Relaxed structures: LaC2

Films of LaC2 with (110) faces were cut to different thicknesses. Each has the bulk's composition, and bare surfaces. The in-plane lattice was held at the bulk's, and all atoms relaxed.

The (110) surface of LaC2 (I4/mmm), 5.6 Å film, relaxed in PBE (GPAW):
6
Lattice="4.3122 -0.0007 0 -0.6984 4.2552 0 0 0 15.7919" pbc="T T F"
C 3.817 0.42 6.499
C -0.203 3.835 6.499
La 1.807 2.127 6.6
La 0 0 9.192
C 2.302 1.707 9.293
C 1.312 2.548 9.293

The (110) surface of LaC2 (I4/mmm), 11.2 Å film, relaxed in PBE (GPAW):
12
Lattice="4.3122 -0.0007 0 -0.6984 4.2552 0 0 0 21.3757" pbc="T T F"
C 3.821 0.417 6.452
C -0.207 3.838 6.452
La 1.807 2.127 6.618
La 0 0 9.316
C 2.304 1.705 9.272
C 1.31 2.549 9.272
C 3.816 0.421 12.104
La 1.807 2.127 12.06
C -0.202 3.833 12.104
La 0 0 14.758
C 2.298 1.71 14.923
C 1.315 2.545 14.923
